Relaxed structures: ZrTaSi2

In ZrTaSi2, every Ta atom was replaced by V or Mo. Each began in the structure of ZrTaSi2, and the atoms and the lattice relaxed within its symmetry.

ZrTaSi2 (R-3m), relaxed in LDA (Quantum ESPRESSO):
{"group": "R-3m", "cell": {"a": 3.666, "c": 17.896}, "sites": [["Si", "6c", 0, 0, 0.2545], ["Ta", "3a", 0, 0, 0], ["Zr", "3b", 0, 0, 0.5]]}

ZrTaSi2 (R-3m), relaxed in SCAN (VASP):
{"group": "R-3m", "cell": {"a": 3.704, "c": 18.155}, "sites": [["Si", "6c", 0, 0, 0.2554], ["Ta", "3a", 0, 0, 0], ["Zr", "3b", 0, 0, 0.5]]}

ZrMoSi2 (R-3m), unstable to distortion according to a learned potential, relaxed in LDA (Quantum ESPRESSO):
{"group": "R-3m", "cell": {"a": 3.632, "c": 17.458}, "sites": [["Mo", "3a", 0, 0, 0], ["Si", "6c", 0, 0, 0.2582], ["Zr", "3b", 0, 0, 0.5]]}

ZrMoSi2 (R-3m), unstable to distortion according to a learned potential, relaxed in SCAN (VASP):
{"group": "R-3m", "cell": {"a": 3.657, "c": 17.829}, "sites": [["Mo", "3a", 0, 0, 0], ["Si", "6c", 0, 0, 0.2584], ["Zr", "3b", 0, 0, 0.5]]}

ZrVSi2 (R-3m), held on the lattice of ZrTaSi2, relaxed in PBE (VASP):
{"group": "R-3m", "cell": {"a": 3.726, "c": 18.252}, "sites": [["Si", "6c", 0, 0, 0.2608], ["V", "3a", 0, 0, 0], ["Zr", "3b", 0, 0, 0.5]]}

ZrVSi2 (R-3m), held on the lattice of ZrTaSi2, relaxed in SCAN (VASP):
{"group": "R-3m", "cell": {"a": 3.704, "c": 18.155}, "sites": [["Si", "6c", 0, 0, 0.2611], ["V", "3a", 0, 0, 0], ["Zr", "3b", 0, 0, 0.5]]}
